Relaxed structures: ZrSnSe4

Sheets with different numbers of (100) layers were taken from layered ZrSnSe4, stacked as in the bulk. Indices refer to the conventional cell of the ordered crystal (C2/m). On the hexagonal axes of the simpler crystal in which Zr and Sn aren't told apart, (100) is of the type {0001}. Each sheet stands free in vacuum, and its atoms and in-plane lattice relaxed.

A sheet of ZrSnSe4 (C2/m), 4 layers, relaxed in r2SCAN+rVV10 (VASP):
24
Lattice="6.6799 0 0 0 3.7923 0 0 0 34.1504" pbc="T T F"
Se 2.222 0 6.144
Se 5.588 1.896 6.138
Zr 6.654 0 7.732
Sn 3.322 1.896 7.699
Se 4.396 0 9.289
Se 1.05 1.896 9.294
Se 2.11 0 12.383
Se 5.432 1.896 12.382
Sn 6.522 0 13.957
Zr 3.182 1.896 13.958
Se 4.255 0 15.534
Se 0.931 1.896 15.532
Se 1.977 0 18.618
Se 5.333 1.896 18.616
Zr 6.405 0 20.192
Sn 3.066 1.896 20.194
Se 4.156 0 21.769
Se 0.798 1.896 21.768
Se 1.858 0 24.856
Se 5.192 1.896 24.862
Zr 2.934 1.896 26.418
Sn 6.266 0 26.451
Se 3.999 0 28.012
Se 0.686 1.896 28.006
